Relaxed structures: Ir2Pd3

Films of Ir2Pd3 with (001) faces were cut to different thicknesses. Each has the bulk's composition, and bare surfaces. Indices refer to the conventional cell of the ordered crystal (Immm). On the cubic axes of the simpler crystal in which Pd and Ir aren't told apart, (001) is of the type {110}. The in-plane lattice was held at the bulk's, and all atoms relaxed.

The (001) surface of Ir2Pd3 (Immm), 6.8 Å film, relaxed in PBEsol (VASP):
5
Lattice="3.8628 0 0 0 2.727 0 0 0 18.4144" pbc="T T F"
Pd 1.931 1.363 6.561
Ir 0 0 7.859
Pd 1.931 1.363 9.207
Ir 0 0 10.555
Pd 1.931 1.363 11.853

The (001) surface of Ir2Pd3 (Immm), 13.6 Å film, relaxed in PBEsol (VASP):
10
Lattice="3.8628 0 0 0 2.727 0 0 0 25.1945" pbc="T T F"
Pd 1.931 1.363 6.586
Ir 0 0 7.877
Pd 1.931 1.363 9.242
Ir 0 0 10.533
Pd 1.931 1.363 11.923
Pd 0 0 13.271
Ir 1.931 1.363 14.661
Pd 0 0 15.953
Ir 1.931 1.363 17.318
Pd 0 0 18.608

The (001) surface of Ir2Pd3 (Immm), 20.3 Å film, relaxed in PBEsol (VASP):
15
Lattice="3.8628 0 0 0 2.727 0 0 0 31.9745" pbc="T T F"
Pd 1.931 1.363 6.58
Ir 0 0 7.874
Pd 1.931 1.363 9.237
Ir 0 0 10.532
Pd 1.931 1.363 11.924
Pd 0 0 13.281
Ir 1.931 1.363 14.672
Pd 0 0 15.987
Ir 1.931 1.363 17.303
Pd 0 0 18.693
Pd 1.931 1.363 20.051
Ir 0 0 21.443
Pd 1.931 1.363 22.737
Ir 0 0 24.1
Pd 1.931 1.363 25.395
